Computed properties of Hf2Ir2Co2InGa (P-4m2)

This crystal was derived from HfIrCoIn (F-43m) by replacing 50% of the In by Zn in an ordered pattern, then replacing Zn by Ga.

How was it computed?
We optimised the atoms and lattice with plane-wave r2SCAN in VASP, keeping the symmetry. For comparison we relaxed it with PBEsol (VASP) and the machine-learned potential PET-OMat-S.

Computing times, on virtual CPUs of a shared Intel Xeon server
Method | k-points | One run
r2SCAN (VASP) | 9×9×6 | not given
PBEsol (VASP) | 9×9×6 | not given
PET-OMat-S | n/a | under 1 s on 1 CPU
PBEsol+DMFT (w2dynamics) | 8×8×6 | 7.8 min on 8 CPUs
One run is the wall time to compute the 8-atom cell from scratch, at fixed geometry with those k-points, plus any analysis of its bands, orbitals and charges, which differs between methods. DMFT's k-points and times are for primitive cells, which can have fewer atoms, and one run covers its bands and all the iterations of its loop.

r2SCAN tends to overstate a metal's moments. Optical values are for the mean permittivity over polarisations, from direct transitions, broadened by 0.1 eV or more, and lack excitons, local fields and phonons. They have a k-mesh of their own (14×14×10), which can leave them a few per cent off. Free electrons have Gaussian fillings of 0.2 eV here, and an assumed damping of 0.1 eV. In tests on known metals, the reflectance of orange or red light was typically 5 points off, but up to 30 in coloured ones such as copper and gold. Bulk Hf2Ir2Co2InGa was computed with parallel spins. At its relaxed geometry under PBEsol, one antiparallel start ends about 30 meV per magnetic atom higher, and no other order was tried. That test may not hold for r2SCAN, which finds much larger moments.

Where are the atoms?
The crystal is tetragonal (P-4m2). Its primitive cell in JSON:
{"lattice_angstrom": [[0.0, -3.1358, 3.1358], [0.0, -3.1358, -3.1358], [6.3162, 0.0, 0.0]], "species": ["Co", "Co", "Ga", "In", "Hf", "Hf", "Ir", "Ir"], "fractional": [[0.0, 0.5, 0.7408], [0.5, 0.0, 0.2592], [0.0, 0.0, 0.5], [0.5, 0.5, 0.0], [0.0, 0.0, 0.0], [0.5, 0.5, 0.5], [0.0, 0.5, 0.2598], [0.5, 0.0, 0.7402]]}

What does the calculation predict?
Property | Method and value
Formation energy (eV/atom) | r2SCAN gives −0.657, PBEsol gives −0.567, PET-OMat-S gives −0.554
Spin moment per atom (μB) | r2SCAN gives 0.25, PBEsol gives 0.25
Volume per atom (Å³) | r2SCAN gives 15.53, PBEsol gives 15.15, PET-OMat-S gives 15.74
Reflectance at 589 nm (%) | r2SCAN gives 44.3, PBEsol gives 50.2

It has no band gap in r2SCAN. Dynamical mean-field theory (PBEsol+DMFT in w2dynamics; U = 7.3 eV and J = 0.88 eV on Co d) describes the paramagnet at 600 K. Such results depend on U and J. The paramagnet is a metal whose quasiparticles are damped, so its mass enhancement is rough. It has a mass enhancement of 2.4 and unscreened d moments of up to 0.8 μB.

What is known of its stability?
At 0 K, PET-OMat-S finds no imaginary vibration in a supercell of 64 atoms.